Relaxed structures: Ba2SrV2O8

In Ba2SrV2O8, a fraction x of the Ba atoms was replaced by Pb. Every composition used one cell of 13 atoms with 2 of these sites, and the atoms and the lattice relaxed.

Ba2SrV2O8 (R-3m), relaxed in GAM (VASP):
{"group": "R-3m", "cell": {"a": 5.867, "c": 21.18}, "sites": [["Ba", "6c", 0, 0, 0.204], ["O", "6c", 0, 0, 0.3243], ["O", "18h", 0.0099, 0.5049, 0.2361], ["Sr", "3a", 0, 0, 0], ["V", "6c", 0, 0, 0.4042]]}

BaSrPbV2O8 (R3m), unstable to distortion according to a learned potential, relaxed in PBEsol (Quantum ESPRESSO) (doubtful: two programs disagree under PBEsol):
{"group": "R3m", "cell": {"a": 5.649, "c": 20.804}, "sites": [["Ba", "3a", 0, 0, 0.2019], ["O", "3a", 0, 0, 0.3236], ["O", "3a", 0, 0, 0.6808], ["O", "9b", 0.0054, 0.5027, 0.2365], ["O", "9b", 0.167, 0.334, 0.0976], ["Pb", "3a", 0, 0, 0.7899], ["Sr", "3a", 0, 0, 0.9994], ["V", "3a", 0, 0, 0.4043], ["V", "3a", 0, 0, 0.5979]]}

BaSrPbV2O8 (R3m), unstable to distortion according to a learned potential, relaxed in r2SCAN (VASP) (doubtful: two programs disagree under PBEsol):
{"group": "R3m", "cell": {"a": 5.695, "c": 20.91}, "sites": [["Ba", "3a", 0, 0, 0.2018], ["O", "3a", 0, 0, 0.3237], ["O", "3a", 0, 0, 0.6807], ["O", "9b", 0.0076, 0.5038, 0.2368], ["O", "9b", 0.1682, 0.3363, 0.0975], ["Pb", "3a", 0, 0, 0.7894], ["Sr", "3a", 0, 0, 0.9992], ["V", "3a", 0, 0, 0.4043], ["V", "3a", 0, 0, 0.5979]]}

BaSrPbV2O8 (R3m), unstable to distortion according to a learned potential, relaxed in GAM (VASP):
{"group": "R3m", "cell": {"a": 5.83, "c": 21.112}, "sites": [["Ba", "3a", 0, 0, 0.7979], ["O", "3a", 0, 0, 0.3196], ["O", "3a", 0, 0, 0.6757], ["O", "9b", 0.0069, 0.5035, 0.2366], ["O", "9b", 0.1727, 0.3454, 0.0953], ["Pb", "3a", 0, 0, 0.2124], ["Sr", "3a", 0, 0, 0.0011], ["V", "3a", 0, 0, 0.4019], ["V", "3a", 0, 0, 0.5958]]}

SrPb2V2O8 (R-3m), unstable to distortion according to a learned potential, relaxed in PBEsol (Quantum ESPRESSO):
{"group": "R-3m", "cell": {"a": 5.632, "c": 20.077}, "sites": [["O", "6c", 0, 0, 0.3207], ["O", "18h", 0.0006, 0.5003, 0.2334], ["Pb", "6c", 0, 0, 0.2001], ["Sr", "3a", 0, 0, 0], ["V", "6c", 0, 0, 0.405]]}

SrPb2V2O8 (R-3m), unstable to distortion according to a learned potential, relaxed in r2SCAN (VASP):
{"group": "R-3m", "cell": {"a": 5.674, "c": 20.194}, "sites": [["O", "6c", 0, 0, 0.3209], ["O", "18h", 0.0028, 0.5014, 0.2335], ["Pb", "6c", 0, 0, 0.2004], ["Sr", "3a", 0, 0, 0], ["V", "6c", 0, 0, 0.405]]}

SrPb2V2O8 (R-3m), unstable to distortion according to a learned potential, relaxed in GAM (VASP):
{"group": "R-3m", "cell": {"a": 5.824, "c": 20.385}, "sites": [["O", "6c", 0, 0, 0.3198], ["O", "18h", 0.0084, 0.5042, 0.2357], ["Pb", "6c", 0, 0, 0.202], ["Sr", "3a", 0, 0, 0], ["V", "6c", 0, 0, 0.4035]]}
